Orthorhombic IrRh5Pt2Al8 from first principles

IrRh5Pt2Al8 was built from Ru3PtAl4 (Pmmm) by replacing Ru by Rh, then replacing 16.7% of the Rh by Ir in an ordered pattern.

Method
The geometry is from r2SCAN (our DFT code, 500 eV cutoff) under symmetry constraints. Values from the hybrid HSE06 (our DFT code) and the machine-learned potential PET-OMat-S follow a separate relaxation.

Computing times, on virtual CPUs of a shared AMD EPYC server
Method | k-points | One run
r2SCAN (our DFT code) | 6×6×6 | 87 s on 1 CPU
r2SCAN (VASP) | 6×6×6 | not given
MS-PBEl (VASP) | 6×6×6 | not given
r2SCAN+SOC (our DFT code) | 6×6×6 | 84 s on 4 CPUs
HSE06 (our DFT code) | 6×6×6 | 77 s on 8 CPUs
PET-OMat-S | n/a | under 1 s on 1 CPU
One run is the wall time to compute the 16-atom cell from scratch, at fixed geometry with those k-points, plus any analysis of its bands, orbitals and charges, which differs between methods.

HSE06 tends to make a metal's bands too wide and its moments too large, so a GGA is often nearer to measurement. The density of states is a broadened average over interpolated bands, and can be 20% or more from the value at the Fermi level itself.

Structure
The crystal is orthorhombic (Fmmm). Its primitive cell in extended XYZ format, in Å:
16
Lattice="-3.2095 4.1094 0 -3.2095 -4.1094 0 3.2095 0 8.2207" pbc="T T T"
Al -1.605 -2.055 0
Al -1.605 2.055 0
Al -1.605 -2.055 4.11
Al -1.605 2.055 4.11
Al -4.81 0 2.011
Al -1.609 0 2.011
Al 1.601 0 6.21
Al -1.601 0 6.21
Ir 0 0 0
Rh -3.21 0 0
Rh -3.21 -2.057 2.079
Rh -3.21 2.057 2.079
Rh 0 2.057 6.141
Rh 0 -2.057 6.141
Pt 0 0 4.117
Pt -3.21 0 4.104

Properties
Formation energy (eV/atom): r2SCAN gives −1.099, HSE06 gives −1.257, PET-OMat-S gives −1.023
Volume per atom (Å³): r2SCAN gives 13.55, HSE06 gives 13.46, PET-OMat-S gives 13.87
Bulk modulus (GPa): PET-OMat-S gives 191
Density of states within 0.4 eV of E_F (states/eV per atom): r2SCAN gives 0.28, HSE06 gives 0.21

It has no band gap in r2SCAN. It has none in HSE06 either.

Stability
At 0 K, PBEsol in our DFT code finds no imaginary vibration at the zone centre. Its r2SCAN energy of mixing from Rh3PtAl4 and Ir3PtAl4 in the Pmmm structure is −3 meV/atom.